Relaxed structures from a DFT study of interstitial Mg in InSe (R3m)

They can include metastable forms and reference structures, such as a clean host or a free molecule. Learned potentials proposed many of the starting structures, and made any amorphous part.

A periodic cell (In24MgSe24, charge +2), relaxed in HSE06:
49
Lattice="-8.0384 2.3205 -8.4174 -2.0096 -8.1217 -8.4174 -10.048 1.1602 8.4174" pbc="T T T"
In -10.03 -5.8 -14.08
Se -10.078 -3.468 -12.847
Se -6.045 -5.861 -9.781
Se -10.096 -5.826 -9.758
Se -8.092 -2.315 -9.78
Se -12.16 -2.255 -9.545
In -8.059 -4.659 -8.578
In -16.058 -4.689 -8.436
In -12.081 -4.697 -8.43
In -9.999 -1.125 -8.433
In -14.068 -1.159 -8.016
In -8.082 -4.673 -5.816
In -3.961 -4.675 -5.838
In -6.02 -1.099 -5.835
In -16.076 -4.643 -5.643
In -12.047 -4.639 -5.639
In -10.094 -1.132 -5.629
In -12.053 2.256 -5.632
In -14.074 -1.163 -5.271
Se -6.013 -5.716 -4.508
Se -7.942 -2.363 -4.505
Se -4.088 -2.37 -4.517
Se -14.06 -5.806 -4.39
Se -10.005 -5.778 -4.419
Se -6.024 1.114 -4.422
Se -10.022 1.167 -4.367
Se -16.16 -2.375 -4.29
Se -11.97 -2.37 -4.281
Se -14.068 1.259 -4.282
Mg -6.008 -3.477 -2.868
Se -14.067 -1.166 -1.375
Se -11.994 -4.666 -1.342
Se -10.059 -1.159 -1.305
Se -1.994 -1.155 -1.281
Se -12.059 2.304 -1.3
Se -16.061 2.377 -1.343
Se -7.91 -4.573 -1.149
Se -6.025 -1.282 -1.133
In -14.057 -3.513 -0.187
In -16.094 0.016 -0.184
In -12.096 -0.027 -0.059
In -12.025 -6.951 -0.029
In -10.073 -3.445 -0.02
In -8.099 0.009 -0.02
In -3.966 0.013 -0.015
In -11.999 0.033 2.742
In -10.046 -3.484 2.772
In -8.033 0.011 2.773
Se -10.045 -1.159 4.021

A periodic cell (In24MgSe24, charge +1, net moment 1 μB), relaxed in HSE06:
49
Lattice="-8.0384 2.3205 -8.4174 -2.0096 -8.1217 -8.4174 -10.048 1.1602 8.4174" pbc="T T T"
In -10.061 -5.814 -14.081
Se -10.082 -3.478 -12.843
Se -6.053 -5.869 -9.764
Se -8.113 -2.304 -9.76
Se -10.085 -5.823 -9.744
Se -12.157 -2.278 -9.596
In -8.052 -4.648 -8.555
In -16.065 -4.681 -8.414
In -12.078 -4.69 -8.434
In -10.058 -1.061 -8.45
In -14.037 -1.149 -8.058
In -8.06 -4.666 -5.787
In -3.985 -4.68 -5.807
In -6.04 -1.119 -5.803
In -10.065 -1.111 -5.657
In -12.024 2.277 -5.654
In -16.077 -4.654 -5.623
In -12.04 -4.625 -5.641
In -14.074 -1.167 -5.314
Se -6.019 -5.697 -4.453
Se -7.946 -2.379 -4.462
Se -4.045 -2.343 -4.53
Se -14.041 -5.799 -4.384
Se -10.006 -5.79 -4.425
Se -6.043 1.116 -4.418
Se -10.034 1.163 -4.358
Se -16.163 -2.377 -4.289
Se -11.974 -2.35 -4.308
Se -14.05 1.238 -4.307
Mg -6.003 -3.475 -2.888
Se -14.076 -1.168 -1.353
Se -1.961 -1.121 -1.377
Se -12.007 -4.654 -1.323
Se -10.061 -1.17 -1.31
Se -12.069 2.305 -1.292
Se -16.056 2.36 -1.325
Se -6.041 -1.285 -1.193
Se -7.93 -4.587 -1.141
In -14.077 -3.518 -0.16
In -16.111 0.004 -0.156
In -12.082 -0.027 -0.057
In -12.04 -6.959 -0.037
In -10.068 -3.453 -0.005
In -3.959 -0.052 -0.032
In -8.088 -0.001 -0.027
In -11.985 0.04 2.737
In -10.05 -3.481 2.786
In -8.018 -0.004 2.768
Se -10.031 -1.151 4.032

A periodic cell (In24MgSe24), relaxed in HSE06:
49
Lattice="-8.0384 2.3205 -8.4174 -2.0096 -8.1217 -8.4174 -10.048 1.1602 8.4174" pbc="T T T"
In -9.998 -5.765 -14.084
Se -10.042 -3.431 -12.873
Se -6.14 -5.914 -9.719
Se -10.07 -5.816 -9.676
Se -8.197 -2.338 -9.692
Se -12.109 -2.325 -9.579
In -4.111 -4.725 -8.551
In -16.073 -4.691 -8.477
In -6.138 -1.19 -8.538
In -8.084 -4.659 -8.423
In -14.112 -1.238 -8.259
In -10.116 -1.273 -8.245
In -12.131 -5.351 -8.082
In -4.018 -4.677 -5.776
In -6.053 -1.132 -5.764
In -16.022 -4.668 -5.694
In -8.003 -4.607 -5.639
In -12.012 -4.387 -5.502
In -14.061 -1.15 -5.485
In -10.015 -1.123 -5.477
In -12.023 2.358 -5.487
Se -3.801 -2.2 -4.918
Se -14.018 -5.784 -4.431
Se -9.99 -5.747 -4.365
Se -5.976 -5.711 -4.351
Se -16.145 -2.349 -4.413
Se -7.942 -2.303 -4.35
Se -5.998 1.146 -4.445
Se -9.948 1.237 -4.329
Se -13.974 1.152 -4.216
Se -12.021 -2.146 -4.13
Mg -4.115 -2.418 -2.448
Se -14.328 -1.309 -1.484
Se -10.064 -1.177 -1.353
Se -16.102 2.309 -1.352
Se -12.077 2.332 -1.356
Se -12.079 -4.668 -1.345
Se -8.028 -4.645 -1.231
Se -6.037 -1.233 -1.141
Se -2.106 -1.213 -1.09
In -12.325 -0.139 -0.228
In -10.084 -3.466 -0.071
In -11.99 -6.934 -0.038
In -8.345 0.098 0.149
In -4.12 0.029 0.161
In -11.178 0.54 2.183
In -10.044 -3.413 2.706
In -7.881 0.008 2.876
Se -10.025 -1.103 3.948

A periodic cell (In24MgSe24, charge +2), relaxed in DD-RSH-CAM:
49
Lattice="-8.0384 2.3205 -8.4174 -2.0096 -8.1217 -8.4174 -10.048 1.1602 8.4174" pbc="T T T"
In -10.03 -5.801 -14.07
Se -10.079 -3.468 -12.837
Se -6.046 -5.862 -9.791
Se -10.097 -5.826 -9.768
Se -8.094 -2.314 -9.791
Se -12.164 -2.254 -9.553
In -8.059 -4.659 -8.589
In -16.058 -4.687 -8.445
In -12.081 -4.695 -8.439
In -10.002 -1.124 -8.443
In -14.068 -1.159 -8.016
In -8.083 -4.674 -5.811
In -3.96 -4.676 -5.832
In -6.02 -1.098 -5.829
In -16.076 -4.645 -5.634
In -12.047 -4.639 -5.63
In -10.091 -1.133 -5.62
In -12.052 2.259 -5.623
In -14.074 -1.163 -5.256
Se -6.012 -5.714 -4.5
Se -7.94 -2.365 -4.496
Se -4.09 -2.371 -4.508
Se -14.06 -5.807 -4.38
Se -10.005 -5.778 -4.41
Se -6.025 1.113 -4.412
Se -10.023 1.167 -4.357
Se -16.161 -2.376 -4.281
Se -11.967 -2.371 -4.271
Se -14.067 1.26 -4.273
Mg -6.008 -3.477 -2.867
Se -11.993 -4.666 -1.351
Se -14.066 -1.165 -1.384
Se -16.061 2.378 -1.353
Se -10.058 -1.159 -1.315
Se -1.995 -1.155 -1.292
Se -12.059 2.306 -1.31
Se -7.907 -4.571 -1.157
Se -6.025 -1.285 -1.142
In -14.058 -3.513 -0.198
In -16.095 0.016 -0.195
In -12.094 -0.026 -0.069
In -12.026 -6.951 -0.037
In -10.072 -3.445 -0.029
In -8.097 0.009 -0.029
In -3.967 0.012 -0.025
In -10.046 -3.484 2.781
In -12.002 0.032 2.751
In -8.033 0.011 2.782
Se -10.045 -1.158 4.031

A periodic cell (In24MgSe24, charge +1, net moment 1 μB), relaxed in DD-RSH-CAM:
49
Lattice="-8.0384 2.3205 -8.4174 -2.0096 -8.1217 -8.4174 -10.048 1.1602 8.4174" pbc="T T T"
In -10.06 -5.814 -14.072
Se -10.082 -3.478 -12.833
Se -6.054 -5.875 -9.772
Se -10.085 -5.823 -9.755
Se -8.118 -2.302 -9.768
Se -12.159 -2.278 -9.607
In -8.052 -4.648 -8.565
In -10.065 -1.059 -8.456
In -16.065 -4.679 -8.422
In -12.078 -4.689 -8.443
In -14.032 -1.146 -8.058
In -8.06 -4.667 -5.781
In -3.984 -4.681 -5.801
In -6.042 -1.118 -5.797
In -10.064 -1.109 -5.651
In -16.077 -4.655 -5.614
In -12.039 -4.625 -5.633
In -12.022 2.275 -5.648
In -14.071 -1.165 -5.302
Se -7.945 -2.381 -4.453
Se -4.048 -2.344 -4.521
Se -14.04 -5.8 -4.375
Se -10.006 -5.79 -4.415
Se -6.018 -5.697 -4.445
Se -6.042 1.115 -4.407
Se -16.163 -2.377 -4.28
Se -11.969 -2.35 -4.299
Se -14.049 1.242 -4.298
Se -10.034 1.164 -4.348
Mg -6.004 -3.476 -2.889
Se -14.076 -1.167 -1.362
Se -1.962 -1.121 -1.387
Se -12.006 -4.655 -1.332
Se -10.06 -1.17 -1.321
Se -12.069 2.306 -1.301
Se -16.057 2.362 -1.334
Se -6.042 -1.287 -1.203
Se -7.925 -4.584 -1.147
In -14.077 -3.52 -0.17
In -16.113 0.005 -0.166
In -12.08 -0.026 -0.067
In -12.041 -6.959 -0.045
In -10.066 -3.454 -0.013
In -3.961 -0.059 -0.039
In -8.086 -0.001 -0.036
In -11.987 0.039 2.745
In -10.051 -3.481 2.795
In -8.019 -0.003 2.777
Se -10.032 -1.151 4.041

A periodic cell (In24MgSe24), relaxed in DD-RSH-CAM:
49
Lattice="-8.0384 2.3205 -8.4174 -2.0096 -8.1217 -8.4174 -10.048 1.1602 8.4174" pbc="T T T"
In -9.997 -5.765 -14.074
Se -10.042 -3.431 -12.863
Se -6.14 -5.914 -9.729
Se -10.07 -5.816 -9.686
Se -8.198 -2.337 -9.702
Se -12.11 -2.321 -9.589
In -4.11 -4.725 -8.56
In -16.073 -4.691 -8.486
In -6.139 -1.189 -8.548
In -8.084 -4.658 -8.433
In -10.115 -1.275 -8.25
In -14.114 -1.24 -8.265
In -12.129 -5.34 -8.091
In -4.017 -4.678 -5.77
In -6.052 -1.13 -5.757
In -16.023 -4.67 -5.686
In -8.002 -4.606 -5.631
In -12.012 -4.387 -5.492
In -14.061 -1.151 -5.474
In -10.013 -1.124 -5.466
In -12.024 2.359 -5.476
Se -3.8 -2.2 -4.914
Se -14.017 -5.787 -4.423
Se -9.99 -5.747 -4.358
Se -16.146 -2.35 -4.406
Se -5.998 1.146 -4.434
Se -5.975 -5.71 -4.341
Se -7.939 -2.303 -4.34
Se -9.947 1.237 -4.319
Se -13.974 1.151 -4.204
Se -12.02 -2.147 -4.119
Mg -4.115 -2.418 -2.451
Se -14.328 -1.308 -1.493
Se -12.08 -4.669 -1.354
Se -10.065 -1.174 -1.359
Se -16.103 2.31 -1.362
Se -12.075 2.332 -1.364
Se -8.029 -4.645 -1.241
Se -6.035 -1.235 -1.151
Se -2.11 -1.215 -1.099
In -12.325 -0.137 -0.238
In -10.085 -3.466 -0.08
In -11.993 -6.936 -0.047
In -8.339 0.097 0.142
In -4.121 0.031 0.156
In -11.185 0.535 2.19
In -10.046 -3.412 2.714
In -7.879 0.007 2.884
Se -10.026 -1.102 3.957
